Crystal record: Hf2TiVO8 (Imm2)

Hf2TiVO8 was derived from VO2 (P42/mnm) by replacing 50% of the V by Hf in an ordered pattern, then replacing 50% of the V by Ti in an ordered pattern.

How was it computed?
VASP relaxed the cell in r2SCAN, with PBE PAW potentials (O, Ti_sv, V_sv, Hf_pv), a 520 eV cutoff, Gaussian smearing of 0.1 eV. That geometry also served for the hybrid HSEsol (VASP). A copy was also relaxed with PBEsol (GPAW) and the machine-learned potential SevenNet-0.

Computing times, on virtual CPUs of a shared Intel Xeon server
Method | k-points | One run
r2SCAN (VASP) | 7×7×7 | not given
r2SCAN (GPAW) | 7×7×7 | 15 min on 8 CPUs
PBEsol (GPAW) | 7×7×7 | 6.1 min on 8 CPUs
TPSS (VASP) | 7×7×7 | not given
HSEsol (VASP) | 4×4×4 | not given
SevenNet-0 | n/a | under 1 s on 1 CPU
One run is the wall time to compute the 12-atom cell from scratch, at fixed geometry with those k-points, plus any analysis of its bands, orbitals and charges, which differs between methods.

A machine-learned potential finds that this structure, once disturbed, distorts and gains at least 5 meV per atom. The density of states is a broadened average over interpolated bands, and can be 20% or more from the value at the Fermi level itself. The spins were started parallel, and another order may lie lower.

Where are the atoms?
Orthorhombic, Imm2 (No. 44), with a = 6.606 Å, b = 6.641 Å, c = 6.169 Å
O 4d (0, 0.301, 0.010), 4d (0, 0.307, 0.487), 4c (0.204, 0, 0.759), 4c (0.192, 0, 0.238)
Ti 2a (0, 0, 0.006)
Hf 2a (0, 0, 0.502), 2b (1/2, 0, 0.251)
V 2b (0, 1/2, 0.251)

What does the calculation predict?
Band gap (eV): r2SCAN gives 0.32, HSEsol gives 2.28, PBEsol gives 0.00
Formation energy (eV/atom): r2SCAN gives −3.403, PBEsol gives −3.057
Spin moment per atom (μB): r2SCAN gives 0.08, HSEsol gives 0.08, PBEsol gives 0.08
Volume per atom (Å³): r2SCAN gives 11.28, PBEsol gives 11.32, SevenNet-0 gives 11.70
Density of states within 0.4 eV of E_F (states/eV per atom): PBEsol gives 0.30

In r2SCAN the valence edge is mainly V d; the conduction edge is mainly V d.

What is known of its stability?
At 0 K, SevenNet-0 finds it unstable, with imaginary vibration at the zone centre (down to 239i cm⁻¹).